Relaxed structures: Pd3TeSe5

In Pd3TeSe5, every Te atom was replaced by Mo, Sn, Hf or W. Each began in the structure of Pd3TeSe5, and the atoms and the lattice relaxed within its symmetry.

Pd3TeSe5 (R3), relaxed in PBEsol (our DFT code):
{"group": "R3", "cell": {"a": 6.582, "c": 14.396}, "sites": [["Pd", "9b", 0.0015, 0.6604, 0.9988], ["Se", "3a", 0, 0, 0.422], ["Se", "3a", 0, 0, 0.7536], ["Se", "9b", 0.0075, 0.3392, 0.5775], ["Te", "3a", 0, 0, 0.0955]]}

Pd3TeSe5 (R3), relaxed in SOGGA (VASP):
{"group": "R3", "cell": {"a": 6.56, "c": 14.187}, "sites": [["Pd", "9b", 0.0018, 0.6602, 0.9988], ["Se", "3a", 0, 0, 0.4234], ["Se", "3a", 0, 0, 0.7547], ["Se", "9b", 0.0079, 0.3394, 0.5765], ["Te", "3a", 0, 0, 0.0961]]}

Pd3TeSe5 (R3), relaxed in HSE06 (our DFT code):
{"group": "R3", "cell": {"a": 6.579, "c": 14.999}, "sites": [["Pd", "9b", 0.0011, 0.6607, 0.9989], ["Se", "3a", 0, 0, 0.4177], ["Se", "3a", 0, 0, 0.7494], ["Se", "9b", 0.0071, 0.3402, 0.5813], ["Te", "3a", 0, 0, 0.0923]]}

Pd3MoSe5 (R3), relaxed in SOGGA (VASP):
{"group": "R3", "cell": {"a": 6.535, "c": 13.076}, "sites": [["Mo", "3a", 0, 0, 0.1947], ["Pd", "9b", 0.0125, 0.7488, 0.0108], ["Se", "3a", 0, 0, 0.3912], ["Se", "3a", 0, 0, 0.7372], ["Se", "9b", 0.0375, 0.3475, 0.5482]]}

Pd3SnSe5 (R3), relaxed in SOGGA (VASP):
{"group": "R3", "cell": {"a": 6.534, "c": 14.095}, "sites": [["Pd", "9b", 0.0031, 0.6614, 0.9986], ["Se", "3a", 0, 0, 0.4219], ["Se", "3a", 0, 0, 0.7561], ["Se", "9b", 0.0004, 0.3161, 0.9075], ["Sn", "3a", 0, 0, 0.1037]]}

Pd3SnSe5 (R3), relaxed in r2SCAN (our DFT code):
{"group": "R3", "cell": {"a": 6.6, "c": 14.658}, "sites": [["Pd", "9b", 0.0022, 0.6634, 0.9991], ["Se", "3a", 0, 0, 0.4181], ["Se", "3a", 0, 0, 0.7533], ["Se", "9b", 0.0045, 0.3185, 0.9094], ["Sn", "3a", 0, 0, 0.103]]}

Pd3SnSe5 (R3), relaxed in HSE06 (our DFT code):
{"group": "R3", "cell": {"a": 6.617, "c": 14.406}, "sites": [["Pd", "9b", 0.0028, 0.6609, 0.9988], ["Se", "3a", 0, 0, 0.4169], ["Se", "3a", 0, 0, 0.7533], ["Se", "9b", 0.0024, 0.313, 0.911], ["Sn", "3a", 0, 0, 0.1006]]}

Pd3HfSe5 (R3), relaxed in SOGGA (VASP):
{"group": "R3", "cell": {"a": 6.577, "c": 13.389}, "sites": [["Hf", "3a", 0, 0, 0.1379], ["Pd", "9b", 0.0104, 0.6748, 0.9972], ["Se", "3a", 0, 0, 0.4221], ["Se", "3a", 0, 0, 0.7503], ["Se", "9b", 0.0202, 0.3492, 0.5661]]}

Pd3HfSe5 (R3), relaxed in r2SCAN (our DFT code):
{"group": "R3", "cell": {"a": 6.557, "c": 14.403}, "sites": [["Hf", "3a", 0, 0, 0.1399], ["Pd", "9b", 0.0073, 0.658, 0.6662], ["Se", "3a", 0, 0, 0.418], ["Se", "3a", 0, 0, 0.7473], ["Se", "9b", 0.0026, 0.3199, 0.8987]]}

Pd3HfSe5 (R3), relaxed in HSE06 (our DFT code):
{"group": "R3", "cell": {"a": 6.562, "c": 14.178}, "sites": [["Hf", "3a", 0, 0, 0.1431], ["Pd", "9b", 0.0019, 0.6582, 0.6646], ["Se", "3a", 0, 0, 0.4182], ["Se", "3a", 0, 0, 0.7466], ["Se", "9b", 0.0022, 0.3153, 0.8994]]}

Pd3WSe5 (R3), relaxed in PBEsol (our DFT code):
{"group": "R3", "cell": {"a": 6.575, "c": 13.188}, "sites": [["Pd", "9b", 0.012, 0.7526, 0.0129], ["Se", "3a", 0, 0, 0.3882], ["Se", "3a", 0, 0, 0.736], ["Se", "9b", 0.0367, 0.3486, 0.548], ["W", "3a", 0, 0, 0.1929]]}

Pd3WSe5 (R3), relaxed in SOGGA (VASP):
{"group": "R3", "cell": {"a": 6.541, "c": 13.091}, "sites": [["Pd", "9b", 0.013, 0.7531, 0.0129], ["Se", "3a", 0, 0, 0.3893], ["Se", "3a", 0, 0, 0.7362], ["Se", "9b", 0.038, 0.347, 0.5477], ["W", "3a", 0, 0, 0.1928]]}
